Relaxed structures: VS2

One point defect at a time was put into a sheet of VS2: S vacancy; V vacancy; S-on-V antisite. The perfect cell has 36 atoms. Its lattice was held, and the atoms relaxed.

A neutral S vacancy in a sheet of VS2, 36-atom cell, relaxed in PBEsol (GPAW):
35
Lattice="0 10.8307 0 -9.3796 -5.4153 0 0 0 15.9345" pbc="T T F"
S -3.25 -1.877 6.419
S -4.69 0.903 6.394
S -7.816 1.045 6.419
S -3.003 3.539 6.419
S -1.563 6.318 6.394
S -9.266 -1.789 6.526
S -6.366 -1.789 6.526
S -1.521 0.796 6.526
S -6.183 3.7 6.526
S -4.733 6.212 6.526
S -0.07 9.116 6.526
V -4.897 -2.827 7.916
V -3.302 -0.132 7.926
V -9.353 0.218 7.926
V -6.28 0.218 7.926
V -4.487 2.622 7.926
V -1.356 2.588 7.916
V -7.816 2.947 7.916
V -2.951 5.283 7.926
V -1.766 8.037 7.926
V -7.816 -2.366 8.176
V -0.296 -0.171 8.176
V -5.957 5.245 8.176
S -4.766 -0.921 9.403
S -3.072 1.748 9.403
S -6.231 1.881 9.403
S -1.487 4.494 9.403
S -3.181 7.163 9.403
S -0.022 7.296 9.403
S -9.31 -3.65 9.451
S -6.322 -3.65 9.451
S -1.772 -1.023 9.51
S -7.816 -0.662 9.51
S -4.481 4.392 9.51
S -7.816 4.593 9.451

A neutral V vacancy in a sheet of VS2, 36-atom cell, spin-polarized, relaxed in PBEsol (GPAW):
35
Lattice="0 10.8307 0 -9.3796 -5.4153 0 0 0 15.9345" pbc="T T F"
S -7.821 -4.515 6.522
S -6.247 -1.809 6.507
S -3.114 -1.798 6.489
S -7.823 0.899 6.507
S -4.69 0.91 6.507
S -1.559 0.9 6.522
S -6.266 3.618 6.489
S -3.133 3.607 6.507
S 0 3.595 6.489
S -4.69 6.325 6.507
S -1.557 6.314 6.507
S 0 9.031 6.522
V -7.86 -2.784 7.967
V -4.69 -2.708 7.967
V -6.253 0 7.967
V -3.039 0 7.967
V -1.519 2.632 7.967
V -4.69 2.708 7.967
V -7.86 2.784 7.967
V -6.341 5.415 7.967
V -3.127 5.415 7.967
V 0 5.415 7.967
V -1.519 8.199 7.967
S -6.266 -3.618 9.445
S -7.823 -0.899 9.427
S -4.69 -0.91 9.427
S -1.559 -0.9 9.412
S -6.247 1.809 9.427
S -3.114 1.798 9.445
S 0 1.8 9.412
S -7.821 4.515 9.412
S -4.69 4.505 9.427
S -1.557 4.517 9.427
S -3.133 7.224 9.427
S 0 7.235 9.445

A neutral S-on-V antisite in a sheet of VS2, 36-atom cell, spin-polarized, relaxed in PBEsol (GPAW):
36
Lattice="0 10.8307 0 -9.3796 -5.4153 0 0 0 15.9345" pbc="T T F"
S -6.231 -1.791 6.451
S -3.147 -1.817 6.495
S -7.815 0.877 6.451
S -4.713 0.914 6.451
S -6.233 3.599 6.495
S -3.148 3.624 6.451
S 0 3.633 6.495
S -4.667 6.33 6.451
S -1.565 6.292 6.451
S -7.827 -4.519 6.643
S -1.552 0.896 6.643
S 0 9.038 6.643
V -4.69 -2.708 7.967
V -7.73 -2.558 7.967
V -6.253 0 7.967
V -3.299 0 7.967
S 0 0 7.967
V -7.73 2.558 7.967
V -4.69 2.708 7.967
V -1.65 2.857 7.967
V -6.08 5.415 7.967
V -3.127 5.415 7.967
V 0 5.415 7.967
V -1.65 7.973 7.967
S -1.552 -0.896 9.292
S 0 1.792 9.292
S -7.827 4.519 9.292
S -6.233 -3.599 9.44
S -3.147 1.817 9.44
S 0 7.197 9.44
S -7.815 -0.877 9.484
S -4.713 -0.914 9.484
S -6.231 1.791 9.484
S -4.667 4.501 9.484
S -1.565 4.538 9.484
S -3.148 7.207 9.484
